Relaxed structures: ZrCo6Ge6

Biaxial strain was applied to ZrCo6Ge6 in the (0001) plane. Positive strain is tensile. The atoms and the rest of the lattice relaxed, so that the only stress is the imposed one.

ZrCo6Ge6 (P6/mmm), +1% biaxial strain in the (0001) plane, relaxed in PBE:
{"group": "P6/mmm", "cell": {"a": 5.118, "c": 7.728}, "sites": [["Co", "6i", 0, 0.5, 0.2498], ["Ge", "2c", "1/3", "2/3", 0], ["Ge", "2d", "1/3", "2/3", 0.5], ["Ge", "2e", 0, 0, 0.3399], ["Zr", "1a", 0, 0, 0]]}

ZrCo6Ge6 (P6/mmm), +2% biaxial strain in the (0001) plane, relaxed in PBE:
{"group": "P6/mmm", "cell": {"a": 5.168, "c": 7.687}, "sites": [["Co", "6i", 0, 0.5, 0.2497], ["Ge", "2c", "1/3", "2/3", 0], ["Ge", "2d", "1/3", "2/3", 0.5], ["Ge", "2e", 0, 0, 0.3398], ["Zr", "1a", 0, 0, 0]]}

ZrCo6Ge6 (P6/mmm), +3% biaxial strain in the (0001) plane, relaxed in PBE:
{"group": "P6/mmm", "cell": {"a": 5.219, "c": 7.647}, "sites": [["Co", "6i", 0, 0.5, 0.2497], ["Ge", "2c", "1/3", "2/3", 0], ["Ge", "2d", "1/3", "2/3", 0.5], ["Ge", "2e", 0, 0, 0.3397], ["Zr", "1a", 0, 0, 0]]}

ZrCo6Ge6 (P6/mmm), +3% biaxial strain in the (0001) plane, other dimensions held, relaxed in PBE:
{"group": "P6/mmm", "cell": {"a": 5.219, "c": 7.769}, "sites": [["Co", "6i", 0, 0.5, 0.2497], ["Ge", "2c", "1/3", "2/3", 0], ["Ge", "2d", "1/3", "2/3", 0.5], ["Ge", "2e", 0, 0, 0.3394], ["Zr", "1a", 0, 0, 0]]}
